Orthorhombic Sc5PAs4 from first principles

This crystal was built from Sc5SbBi4 (Immm) by replacing Sb by P, then replacing Bi by As.

r2SCAN: meta-GGA DFT (VASP), gave the structure
PBEsol: plane-wave DFT (VASP), relaxed for itself
PET-OMat-S: machine-learned potential, relaxed for itself
GAM: plane-wave DFT (VASP), at the r2SCAN geometry

Computing times, on virtual CPUs of a shared Intel Xeon server
Method | k-points | One run
r2SCAN (VASP) | 8×8×8 | 3.5 min on 8 CPUs
PBEsol (VASP) | 8×8×8 | 2.8 min on 4 CPUs
GAM (VASP) | 8×8×8 | 7.8 min on 2 CPUs
PET-OMat-S | n/a | under 1 s on 1 CPU
One run is the wall time to compute the 10-atom cell from scratch, at fixed geometry with those k-points, plus any analysis of its bands, orbitals and charges, which differs between methods.

The formation energy's elemental references include orthorhombic P. GAM is a nonseparable gradient functional of the Minnesota family, made for molecules, including those with transition metals. The density of states is a broadened average over interpolated bands, and can be 20% or more from the value at the Fermi level itself.

Orthorhombic, Immm (No. 71), with a = 3.851 Å, b = 5.452 Å, c = 19.285 Å
Sc 2a (0, 0, 0), 4i (0, 0, 0.2005), 4i (0, 0, 0.4032)
P 2d (0, 1/2, 0)
As 4j (1/2, 0, 0.0998), 4j (0, 1/2, 0.1988)

At 0 K, PET-OMat-S finds no imaginary vibration in a supercell of 80 atoms.

Method | Formation energy (eV/atom) | Volume per atom (Å³) | Bulk modulus (GPa) | Density of states within 0.4 eV of E_F (states/eV per atom)
r2SCAN | −1.625 | 20.25 | n/a | 0.12
PBEsol | −1.433 | 19.52 | n/a | 0.16
PET-OMat-S | −1.390 | 20.30 | 84 | n/a
GAM | n/a | n/a | n/a | 0.17

It has no band gap in r2SCAN, and the states at the Fermi level are mainly Sc d and As p. PBEsol in the program GPAW has no result, as it didn't converge within the allowed steps.